Relaxed structures: Cu2SiSe3

In Cu2SiSe3, one Si atom in 6 was replaced by Ga or Bi. All runs used one cell of 36 atoms, in which the atoms and the lattice relaxed.

Ga substituting for Si in Cu2SiSe3 (Cmc21), 1 in 6, relaxed in r2SCAN:
36
Lattice="-5.7893 -3.3623 6.4262 5.7893 -3.3623 6.4262 0 6.7117 6.4193" pbc="T T T"
Si 0 2.217 3.022
Cu -1.881 -1.113 3.208
Cu 1.881 -1.113 3.208
Se 0 2.282 5.443
Se -1.903 -1.167 5.586
Se 1.903 -1.167 5.586
Si 0 4.505 6.226
Si 0 -2.192 6.271
Cu -3.897 -2.254 6.449
Cu 3.897 -2.254 6.449
Cu -1.895 1.095 6.416
Cu 1.895 1.095 6.416
Se 0 -2.224 8.618
Se 0 4.427 8.642
Se -3.883 -2.203 8.835
Se 3.883 -2.203 8.835
Se -1.892 1.157 8.802
Se 1.892 1.157 8.802
Ga 0 -4.536 9.442
Si 0 2.216 9.456
Cu -1.878 -1.098 9.626
Cu 1.878 -1.098 9.626
Cu -3.883 2.26 9.626
Cu 3.883 2.26 9.626
Se 0 2.283 11.874
Se 0 -4.441 11.952
Se -1.891 -1.185 12.01
Se 1.891 -1.185 12.01
Se -3.892 2.198 12.007
Se 3.892 2.198 12.007
Si 0 -2.25 12.681
Cu -1.896 1.081 12.837
Cu 1.896 1.081 12.837
Se 0 -2.276 15.101
Se -1.987 1.112 15.194
Se 1.987 1.112 15.194

Ga substituting for Si in Cu2SiSe3 (Cmc21), 1 in 6, relaxed in PBEsol:
36
Lattice="-5.7474 -3.3349 6.3871 5.7474 -3.3349 6.3871 0 6.6567 6.3802" pbc="T T T"
Si 0 2.19 3
Cu -1.863 -1.112 3.192
Cu 1.863 -1.112 3.192
Se 0 2.244 5.421
Se -1.913 -1.142 5.547
Se 1.913 -1.142 5.547
Si 0 -2.167 6.234
Si 0 4.476 6.186
Cu -3.869 -2.23 6.414
Cu 3.869 -2.23 6.414
Cu -1.879 1.093 6.376
Cu 1.879 1.093 6.376
Se 0 -2.189 8.587
Se 0 4.408 8.603
Se -1.902 1.131 8.738
Se 1.902 1.131 8.738
Se -3.83 -2.205 8.774
Se 3.83 -2.205 8.774
Ga 0 -4.505 9.384
Si 0 2.189 9.4
Cu -1.868 -1.093 9.57
Cu 1.868 -1.093 9.57
Cu -3.856 2.232 9.568
Cu 3.856 2.232 9.568
Se 0 2.244 11.819
Se 0 -4.423 11.889
Se -1.901 -1.157 11.929
Se 1.901 -1.157 11.929
Se -3.84 2.2 11.925
Se 3.84 2.2 11.925
Si 0 -2.222 12.605
Cu -1.884 1.081 12.754
Cu 1.884 1.081 12.754
Se 0 -2.238 15.023
Se -1.991 1.089 15.093
Se 1.991 1.089 15.093

Bi substituting for Si in Cu2SiSe3 (Cmc21), 1 in 6, relaxed in r2SCAN:
36
Lattice="-5.8072 -3.4238 6.5773 5.8072 -3.4238 6.5773 0 6.6721 6.485" pbc="T T T"
Si 0 2.183 3.1
Cu -1.935 -1.198 3.202
Cu 1.935 -1.198 3.202
Se 0 2.223 5.537
Se -1.947 -1.209 5.594
Se 1.947 -1.209 5.594
Si 0 -2.157 6.256
Si 0 4.457 6.301
Cu -1.926 1.033 6.521
Cu 1.926 1.033 6.521
Cu -3.755 -2.36 6.714
Cu 3.755 -2.36 6.714
Se 0 -1.931 8.514
Se 0 4.37 8.733
Se -1.909 1.113 8.932
Se 1.909 1.113 8.932
Se -3.862 -2.299 9.115
Se 3.862 -2.299 9.115
Si 0 2.153 9.584
Cu -1.878 -1.127 9.836
Cu 1.878 -1.127 9.836
Cu -3.881 2.202 9.831
Cu 3.881 2.202 9.831
Bi 0 -4.376 9.859
Se 0 2.21 12.004
Se -1.849 -1.377 12.239
Se 1.849 -1.377 12.239
Se -3.898 2.094 12.224
Se 3.898 2.094 12.224
Se 0 -4.685 12.73
Cu -1.877 0.928 12.958
Cu 1.877 0.928 12.958
Si 0 -2.431 13.097
Se -2.028 0.886 15.325
Se 2.028 0.886 15.325
Se 0 -2.392 15.516

Bi substituting for Si in Cu2SiSe3 (Cmc21), 1 in 6, relaxed in PBEsol:
36
Lattice="-5.7697 -3.3917 6.5264 5.7697 -3.3917 6.5264 0 6.609 6.4346" pbc="T T T"
Si 0 2.15 3.05
Cu -1.922 -1.204 3.182
Cu 1.922 -1.204 3.182
Se -1.954 -1.188 5.55
Se 1.954 -1.188 5.55
Se 0 2.172 5.496
Si 0 -2.143 6.21
Si 0 4.412 6.25
Cu -1.905 1.032 6.462
Cu 1.905 1.032 6.462
Cu -3.72 -2.346 6.66
Cu 3.72 -2.346 6.66
Se 0 -1.864 8.469
Se 0 4.345 8.683
Se -1.925 1.092 8.849
Se 1.925 1.092 8.849
Se -3.809 -2.306 9.035
Se 3.809 -2.306 9.035
Si 0 2.119 9.512
Bi 0 -4.301 9.813
Cu -1.874 -1.119 9.761
Cu 1.874 -1.119 9.761
Cu -3.859 2.183 9.753
Cu 3.859 2.183 9.753
Se 0 2.155 11.93
Se -1.861 -1.347 12.134
Se 1.861 -1.347 12.134
Se -3.848 2.083 12.119
Se 3.848 2.083 12.119
Se 0 -4.666 12.664
Cu -1.864 0.927 12.856
Cu 1.864 0.927 12.856
Si 0 -2.396 12.995
Se -2.012 0.881 15.204
Se 2.012 0.881 15.204
Se 0 -2.345 15.408
